Crystal record: Pb7S2Se5 (Immm)

Pb7S2Se5 was derived from Ge7S2Se5 (Immm; itself made from GeSe by substitution) by replacing Ge by Pb.

The geometry is from PBE (VASP, 500 eV cutoff) under symmetry constraints. Values from the machine-learned potential PET-MAD-S 1.6 follow a separate relaxation.

Computing times, on virtual CPUs of a shared server
Method | k-points | One run
PBE (VASP) | 5×5×5 | 3.7 min on 12 CPUs
revTPSS (VASP) | 5×5×5 | 15 min on 16 CPUs
PET-MAD-S 1.6 | n/a | under 1 s on 1 CPU
One run is the wall time to compute the 14-atom cell from scratch, at fixed geometry with those k-points, plus any analysis of its bands, orbitals and charges, which differs between methods.

Spin-orbit coupling is left out of the properties listed below, though the crystal holds Pb. The formation energy's elemental references include the S8 molecule.

data_Pb7S2Se5
_symmetry_space_group_name_H-M 'Immm'
_symmetry_Int_Tables_number 71
_cell_length_a 4.352
_cell_length_b 6.16
_cell_length_c 30.482
_cell_angle_alpha 90
_cell_angle_beta 90
_cell_angle_gamma 90
loop_
_atom_site_label
_atom_site_fract_x
_atom_site_fract_y
_atom_site_fract_z
S1 0.5 0 0.1427
Pb1 0 0 0.356
Pb2 0 0 0.0734
Pb3 0 0 0.5
Pb4 0 0 0.2109
Se1 0 0.5 0.0721
Se2 0.5 0 0
Se3 0 0.5 0.2155

At 0 K, PET-MAD-S 1.6 finds it unstable, with imaginary vibration at the zone centre (down to 42i cm⁻¹).

Band gap (eV): PBE gives 0.44
Formation energy (eV/atom): PBE gives −0.559, PET-MAD-S 1.6 gives −0.687
Volume per atom (Å³): PBE gives 29.18, PET-MAD-S 1.6 gives 28.77

In PBE the gap is direct; the valence edge is mainly Se p and Pb s; the conduction edge is mainly Pb p.

A sample of this composition has been made, with a cell that fits Fm-3m (Safrani et al., 2015).